Relaxed structures: SnGeRhVTe6

Biaxial strain was applied to a sheet of SnGeRhVTe6 in its plane. Positive strain is tensile. Only the atoms relaxed in the strained cells.

A sheet of SnGeRhVTe6, +1.2% biaxial strain in its plane, spin-polarized, relaxed in PBE (GPAW):
10
Lattice="7.0646 0 0 -3.5323 6.1182 0 0 0 16.5018" pbc="T T F"
Te -1.228 2.291 6.565
Te 2.163 3.909 6.565
Te -0.935 6.036 6.565
Ge 0 0 7.084
V 3.532 2.039 8.135
Rh 0 4.079 8.229
Sn 0 0 9.69
Te 1.385 2.463 9.892
Te -2.092 3.687 9.892
Te 0.707 6.086 9.892

A sheet of SnGeRhVTe6, +2.4% biaxial strain in its plane, spin-polarized, relaxed in PBE (GPAW):
10
Lattice="7.1484 0 0 -3.5742 6.1907 0 0 0 16.5018" pbc="T T F"
Te -1.236 2.31 6.591
Te 2.192 3.965 6.591
Te -0.956 6.106 6.591
Ge 0 0 7.079
V 3.574 2.064 8.136
Rh 0 4.127 8.231
Sn 0 0 9.686
Te 1.392 2.481 9.868
Te -2.122 3.745 9.868
Te 0.73 6.156 9.868

A sheet of SnGeRhVTe6, +4.8% biaxial strain in its plane, spin-polarized, relaxed in PBE (GPAW):
10
Lattice="7.3159 0 0 -3.658 6.3358 0 0 0 16.5018" pbc="T T F"
Te -1.254 2.348 6.643
Te 2.251 4.076 6.643
Te -0.997 6.247 6.643
Ge 0 0 7.073
V 3.658 2.112 8.137
Rh 0 4.224 8.232
Sn 0 0 9.68
Te 1.406 2.519 9.819
Te -2.179 3.859 9.819
Te 0.773 6.294 9.819
